Mg3In2S2 (R-3m)

Mg3In2S2 was derived from Ni3In2S2 (R-3m) by replacing Ni by Mg.

Method
The DFT code relaxed the cell in PBEsol, with the DFT code's soft PAW datasets, plane waves to 420 eV, Gaussian smearing of 0.1 eV. A copy was also relaxed with the machine-learned potential PET-OMat-S and r2SCAN.

Computing times, on virtual CPUs of a shared Intel Xeon (Granite Rapids) server
Method | k-points | Work | Runs | Total CPU time
PBEsol | 8×8×8 | 5 cells of 7 atoms, relaxed, some with phonons, elastic constants and resistivity | 60 | 7.1 h
r2SCAN | 8×8×8 | 5 cells of 7 atoms, relaxed, some with resistivity | 31 | 22 h
PET-OMat-S | n/a | 5 cells of 7 atoms, relaxed, some with phonons and elastic constants | 42 | under 20 s
This crystal was computed as one of a series. A total includes any relaxation, mostly from another method's geometry, and further runs for band edges, spin states, other properties or references, whose cells and meshes can differ.

A machine-learned potential finds that this structure, once disturbed, distorts and gains at least 44 meV per atom. The formation energy's elemental references include the S8 molecule. The density of states is a broadened average over interpolated bands, and can be 20% or more from the value at the Fermi level itself.

Structure
Trigonal, R-3m (No. 166, hexagonal axes), with a = 6.125 Å, c = 14.463 Å
S 6c (0, 0, 0.2895)
Mg 9d (0, 1/2, 1/2)
In 3b (0, 0, 1/2), 3a (0, 0, 0)

Stability
At 0 K, PBEsol finds it unstable, with imaginary vibration at the zone centre (down to 75i cm⁻¹).

Properties
Property | PBEsol | PET-OMat-S | r2SCAN
Formation energy (eV/atom) | −0.370 | −0.365 | −0.459
Volume per atom (Å³) | 22.37 | 23.77 | 23.16
Bulk modulus (GPa) | 35 | 26 | n/a
Density of states at E_F (states/eV per atom) | 0.42 | n/a | 0.43
Shear modulus (GPa) | 19 | 9 | n/a
Debye temperature from elasticity (K) | 260 | 187 | n/a
Highest phonon at Γ (cm⁻¹) | 372 | 361 | n/a

It has no band gap in PBEsol, and the states at the Fermi level are mainly In p and S p.